Relaxed structures: Ru2Cu3Al10

One point defect at a time was put into Ru2Cu3Al10: Al vacancy (site 1 of 5); Al-on-Cu antisite (site 2 of 2). The perfect cell has 30 atoms. Its lattice was held, and the atoms relaxed.

Ru2Cu3Al10 (P-1), relaxed in r2SCAN (VASP):
{"group": "P-1", "cell": {"a": 4.073, "b": 6.97, "c": 9.13, "alpha": 93.26, "beta": 102.89, "gamma": 106.99}, "sites": [["Al", "2i", 0.0521, 0.4501, 0.6541], ["Al", "2i", 0.1091, 0.2899, 0.9274], ["Al", "2i", 0.2554, 0.2732, 0.2375], ["Al", "2i", 0.3509, 0.1499, 0.5514], ["Al", "2i", 0.434, 0.0181, 0.8497], ["Cu", "1h", 0.5, 0.5, 0.5], ["Cu", "2i", 0.1186, 0.9253, 0.3123], ["Ru", "2i", 0.2888, 0.6597, 0.9187]]}

Ru2Cu3Al10 (P-1), relaxed in PBEsol (VASP):
{"group": "P-1", "cell": {"a": 4.075, "b": 6.95, "c": 9.117, "alpha": 79.44, "beta": 77.09, "gamma": 72.95}, "sites": [["Al", "2i", 0.0194, 0.7237, 0.2372], ["Al", "2i", 0.1801, 0.7117, 0.9272], ["Al", "2i", 0.2014, 0.1498, 0.4482], ["Al", "2i", 0.398, 0.5494, 0.6547], ["Al", "2i", 0.4163, 0.0173, 0.1504], ["Cu", "1g", 0, 0.5, 0.5], ["Cu", "2i", 0.1925, 0.9268, 0.6875], ["Ru", "2i", 0.3701, 0.3411, 0.9195]]}

A neutral Al vacancy (site 1 of 5) in Ru2Cu3Al10 (P-1), 30-atom cell, relaxed in r2SCAN (VASP):
29
Lattice="-6.6618 2.0366 0.2325 0 8.1463 0 -1.4727 -2.0366 -8.7772" pbc="T T T"
Ru -3.799 0.016 -8.035
Al -6.262 0.095 -8.027
Al -6.18 3.985 -7.991
Ru -3.664 4.044 -8.019
Al -7.833 6.103 -7.232
Al -2.948 6.148 -6.691
Al -2.912 1.978 -6.646
Cu -7.159 4.107 -5.798
Cu -7.18 8.117 -5.81
Al -4.638 0.027 -5.655
Al -4.612 4.043 -5.657
Al -6.471 2.046 -4.631
Al -6.457 6.107 -4.61
Cu -4.051 2.026 -4.279
Cu -4.064 6.119 -4.313
Al -1.648 2.018 -3.895
Al -1.661 6.152 -3.915
Al -3.491 4.075 -2.983
Al -3.517 8.15 -2.91
Cu -0.95 0.021 -2.685
Cu -0.942 4.078 -2.731
Al -5.173 2.044 -1.95
Al -5.181 6.104 -1.916
Al -0.327 6.128 -1.327
Al -0.206 1.999 -0.924
Ru -4.371 4.081 -0.653
Al -1.927 4.062 -0.573
Al -2.064 8.14 -0.562
Ru -4.534 8.142 -0.519

A neutral Al vacancy (site 1 of 5) in Ru2Cu3Al10 (P-1), 30-atom cell, relaxed in PBEsol (VASP):
29
Lattice="-6.6397 2.0377 0.2467 0 8.1508 0 -1.4488 -2.0377 -8.768" pbc="T T T"
Ru -3.815 0.015 -8.059
Al -6.284 0.122 -7.989
Al -6.158 3.972 -7.967
Ru -3.642 4.049 -8.012
Al -7.799 6.101 -7.2
Al -2.895 1.949 -6.662
Al -2.922 6.182 -6.708
Cu -7.129 4.112 -5.774
Cu -7.16 8.104 -5.769
Al -4.621 0.015 -5.666
Al -4.566 4.055 -5.654
Al -6.453 2.043 -4.641
Al -6.405 6.103 -4.591
Cu -4.032 2.022 -4.292
Cu -4.016 6.129 -4.306
Al -1.635 2.022 -3.882
Al -1.634 6.152 -3.887
Al -3.469 4.072 -2.979
Al -3.503 8.163 -2.9
Cu -0.924 0.027 -2.686
Cu -0.906 4.076 -2.729
Al -5.128 2.046 -1.938
Al -5.123 6.113 -1.901
Al -0.313 6.135 -1.318
Al -0.195 2.004 -0.806
Ru -4.358 4.077 -0.646
Al -1.924 4.073 -0.588
Al -2.055 8.136 -0.576
Ru -4.514 8.159 -0.484

A neutral Al-on-Cu antisite (site 2 of 2) in Ru2Cu3Al10 (P-1), 30-atom cell, relaxed in r2SCAN (VASP):
{"group": "P-1", "cell": {"a": 6.97, "b": 8.146, "c": 9.13, "alpha": 102.89, "beta": 93.26, "gamma": 106.99}, "sites": [["Al", "1h", 0.5, 0.5, 0.5], ["Al", "2i", 0.0174, 0.9675, 0.8502], ["Al", "2i", 0.0176, 0.4661, 0.8511], ["Al", "2i", 0.1306, 0.4209, 0.557], ["Al", "2i", 0.1479, 0.9259, 0.5506], ["Al", "2i", 0.2678, 0.3738, 0.2284], ["Al", "2i", 0.2692, 0.8763, 0.2362], ["Al", "2i", 0.2857, 0.8036, 0.9282], ["Al", "2i", 0.2891, 0.3039, 0.9274], ["Al", "2i", 0.4457, 0.7875, 0.6601], ["Al", "2i", 0.4477, 0.2658, 0.6601], ["Cu", "1f", 0.5, 0, 0.5], ["Cu", "2i", 0.0724, 0.6923, 0.6892], ["Cu", "2i", 0.0742, 0.1891, 0.6894], ["Ru", "2i", 0.3411, 0.6059, 0.0794], ["Ru", "2i", 0.343, 0.1046, 0.0801]]}

A neutral Al-on-Cu antisite (site 2 of 2) in Ru2Cu3Al10 (P-1), 30-atom cell, relaxed in PBEsol (VASP):
{"group": "P-1", "cell": {"a": 6.95, "b": 8.151, "c": 9.117, "alpha": 102.91, "beta": 92.99, "gamma": 107.05}, "sites": [["Al", "1h", 0.5, 0.5, 0.5], ["Al", "2i", 0.0163, 0.9673, 0.8502], ["Al", "2i", 0.0166, 0.4659, 0.8511], ["Al", "2i", 0.1298, 0.4209, 0.5577], ["Al", "2i", 0.1478, 0.926, 0.5509], ["Al", "2i", 0.2715, 0.3747, 0.228], ["Al", "2i", 0.272, 0.8769, 0.2358], ["Al", "2i", 0.2837, 0.8031, 0.928], ["Al", "2i", 0.2873, 0.3034, 0.9271], ["Al", "2i", 0.4459, 0.7878, 0.6608], ["Al", "2i", 0.4483, 0.266, 0.6607], ["Cu", "1f", 0.5, 0, 0.5], ["Cu", "2i", 0.0703, 0.6921, 0.6893], ["Cu", "2i", 0.0728, 0.1886, 0.6894], ["Ru", "2i", 0.3421, 0.606, 0.0784], ["Ru", "2i", 0.3443, 0.1047, 0.0791]]}
